Relaxed structures: PrCuAl3

Shear strain was applied to PrCuAl3 between [110] and [001]. The strain is the decrease of the right angle between them, in hundredths of a radian. Indices refer to the conventional cell of the ordered crystal (I4mm). Only the atoms relaxed in the strained cells.

PrCuAl3 (I4mm), +0.75% shear strain between [110] and [001], spin-polarized, relaxed in PBEsol (VASP):
{"group": "Cm", "cell": {"a": 5.917, "b": 5.917, "c": 6.046, "beta": 118.86}, "sites": [["Al", "2a", 0.0924, 0.5, 0.1835], ["Al", "4b", 0.0007, 0.2497, 0.5018], ["Cu", "2a", 0.3674, 0, 0.7374], ["Pr", "2a", 0.0028, 0, 0.0034]]}

PrCuAl3 (I4mm), +1.5% shear strain between [110] and [001], spin-polarized, relaxed in PBEsol (VASP):
{"group": "Cm", "cell": {"a": 5.917, "b": 5.917, "c": 6.027, "beta": 118.54}, "sites": [["Al", "2a", 0.0928, 0.5, 0.1837], ["Al", "4b", 0.0007, 0.2492, 0.5019], ["Cu", "2a", 0.367, 0, 0.7375], ["Pr", "2a", 0.0029, 0, 0.003]]}

PrCuAl3 (I4mm), +2.25% shear strain between [110] and [001], spin-polarized, relaxed in PBEsol (VASP):
{"group": "Cm", "cell": {"a": 5.917, "b": 5.917, "c": 6.007, "beta": 118.21}, "sites": [["Al", "2a", 0.0935, 0.5, 0.1837], ["Al", "4b", 0.0005, 0.249, 0.5018], ["Cu", "2a", 0.3659, 0, 0.7376], ["Pr", "2a", 0.0036, 0, 0.003]]}
